Orthorhombic HfGe2NbO8 from first principles

This crystal was modelled from HfZr2TiO8 (Pmm2; itself made from HfO2 by substitution) by replacing Zr by Ge, then replacing Ti by Nb.

How was it computed?
Structure relaxed by PBE+D3(BJ) in the program VASP.

Computing times, on virtual CPUs of a shared server
Method | k-points | One run
PBE+D3(BJ) (VASP) | 9×11×3 | 3.8 min on 2 CPUs
r2SCAN+rVV10 (VASP) | 9×11×3 | 4.7 min on 4 CPUs
One run is the wall time to compute the 12-atom cell from scratch, at fixed geometry with those k-points, plus any analysis of its bands, orbitals and charges, which differs between methods.

The cell's proportions changed by 27% as it relaxed. A machine-learned potential finds that this structure, once disturbed, distorts and gains at least 117 meV per atom. The density of states is a broadened average over interpolated bands, and can be 20% or more from the value at the Fermi level itself. The orbitals' densities at the program's own Fermi level add up to more than the PBE+D3(BJ) density of states. Two such values in three are over 10% too low, and some by half.

What does the calculation predict?
Formation energy (eV/atom): PBE+D3(BJ) gives −2.204
Volume per atom (Å³): PBE+D3(BJ) gives 10.64
Density of states within 0.4 eV of E_F (states/eV per atom): PBE+D3(BJ) gives 0.20

It has no band gap in PBE+D3(BJ), and the states at the Fermi level are mainly Nb d and O p.

Where are the atoms?
The crystal is orthorhombic (Pmm2). Its primitive cell in extended XYZ format, in Å:
12
Lattice="3.4309 0 0 0 3.5005 0 0 0 10.6319" pbc="T T T"
O 0 1.75 3.526
O 1.715 0 4.363
O 1.715 0 1.766
O 0 1.75 0.836
O 0 1.75 8.842
O 1.715 0 9.715
O 1.715 0 7.085
O 0 1.75 6.327
Nb 1.715 1.75 8.004
Ge 1.715 1.75 2.6
Ge 0 0 0.128
Hf 0 0 5.282